Relaxed structures: PtTe5

In PtTe5, one Pt atom in 6 was replaced by Pd, Sb or Au. All runs used one cell of 36 atoms, in which the atoms and the lattice relaxed.

Pd substituting for Pt in PtTe5 (Cmmm), 1 in 6, relaxed in r2SCAN:
{"group": "Immm", "cell": {"a": 12.149, "b": 12.239, "c": 15.298}, "sites": [["Pd", "2a", 0, 0, 0], ["Pt", "2d", 0, 0.5, 0], ["Pt", "4e", 0.1668, 0.5, 0.5], ["Pt", "4f", 0.1655, 0, 0.5], ["Te", "4g", 0, 0.273, 0], ["Te", "4i", 0, 0, 0.3866], ["Te", "4j", 0, 0.5, 0.3818], ["Te", "8l", 0, 0.2533, 0.3552], ["Te", "8m", 0.1638, 0, 0.1159], ["Te", "8m", 0.1716, 0.5, 0.1154], ["Te", "8n", 0.1667, 0.2703, 0.5], ["Te", "16o", 0.1668, 0.2498, 0.1443]]}

Pd substituting for Pt in PtTe5 (Cmmm), 1 in 6, relaxed in PBEsol:
{"group": "Immm", "cell": {"a": 12.051, "b": 12.083, "c": 14.363}, "sites": [["Pd", "2a", 0, 0, 0], ["Pt", "2b", 0, 0.5, 0.5], ["Pt", "4g", 0, 0.3335, 0], ["Pt", "4h", 0, 0.1656, 0.5], ["Te", "4e", 0.2281, 0.5, 0.5], ["Te", "4i", 0, 0, 0.3795], ["Te", "4j", 0, 0.5, 0.1252], ["Te", "8l", 0, 0.164, 0.1229], ["Te", "8l", 0, 0.3286, 0.3775], ["Te", "8m", 0.248, 0.5, 0.1558], ["Te", "8n", 0.2303, 0.3337, 0], ["Te", "16o", 0.2499, 0.1668, 0.1554]]}

Sb substituting for Pt in PtTe5 (Cmmm), 1 in 6, relaxed in r2SCAN:
{"group": "Immm", "cell": {"a": 12.288, "b": 12.299, "c": 15.065}, "sites": [["Pt", "2d", 0, 0.5, 0], ["Pt", "4e", 0.1607, 0.5, 0.5], ["Pt", "4f", 0.1668, 0, 0.5], ["Sb", "2a", 0, 0, 0], ["Te", "4g", 0, 0.2592, 0], ["Te", "4i", 0, 0, 0.3801], ["Te", "4j", 0, 0.5, 0.3846], ["Te", "8l", 0, 0.2461, 0.3535], ["Te", "8m", 0.1649, 0.5, 0.1178], ["Te", "8m", 0.1916, 0, 0.1297], ["Te", "8n", 0.1665, 0.2275, 0.5], ["Te", "16o", 0.1681, 0.2529, 0.1463]]}

Sb substituting for Pt in PtTe5 (Cmmm), 1 in 6, relaxed in PBEsol:
{"group": "Immm", "cell": {"a": 12.13, "b": 12.222, "c": 14.163}, "sites": [["Pt", "2b", 0, 0.5, 0.5], ["Pt", "4g", 0, 0.3388, 0], ["Pt", "4h", 0, 0.1665, 0.5], ["Sb", "2a", 0, 0, 0], ["Te", "4e", 0.2366, 0.5, 0.5], ["Te", "4i", 0, 0, 0.3728], ["Te", "4j", 0, 0.5, 0.1224], ["Te", "8l", 0, 0.1909, 0.1374], ["Te", "8l", 0, 0.3345, 0.375], ["Te", "8m", 0.2478, 0, 0.3421], ["Te", "8n", 0.2277, 0.1659, 0.5], ["Te", "16o", 0.2487, 0.3314, 0.3422]]}

Au substituting for Pt in PtTe5 (Cmmm), 1 in 6, relaxed in r2SCAN:
{"group": "Immm", "cell": {"a": 12.183, "b": 12.229, "c": 15.262}, "sites": [["Au", "2a", 0, 0, 0], ["Pt", "2d", 0, 0.5, 0], ["Pt", "4e", 0.1646, 0.5, 0.5], ["Pt", "4f", 0.1654, 0, 0.5], ["Te", "4g", 0, 0.2749, 0], ["Te", "4i", 0, 0, 0.3843], ["Te", "4j", 0, 0.5, 0.3845], ["Te", "8l", 0, 0.2497, 0.3552], ["Te", "8m", 0.1707, 0.5, 0.1171], ["Te", "8m", 0.1725, 0, 0.1171], ["Te", "8n", 0.1655, 0.2484, 0.5], ["Te", "16o", 0.1675, 0.252, 0.1444]]}

Au substituting for Pt in PtTe5 (Cmmm), 1 in 6, relaxed in PBEsol:
{"group": "Immm", "cell": {"a": 12.051, "b": 12.125, "c": 14.324}, "sites": [["Au", "2a", 0, 0, 0], ["Pt", "2b", 0, 0.5, 0.5], ["Pt", "4g", 0, 0.3356, 0], ["Pt", "4h", 0, 0.1653, 0.5], ["Te", "4e", 0.226, 0.5, 0.5], ["Te", "4i", 0, 0, 0.3774], ["Te", "4j", 0, 0.5, 0.1226], ["Te", "8l", 0, 0.1738, 0.125], ["Te", "8l", 0, 0.3289, 0.3758], ["Te", "8m", 0.25, 0.5, 0.1553], ["Te", "8n", 0.2488, 0.1652, 0.5], ["Te", "16o", 0.2491, 0.3322, 0.3448]]}
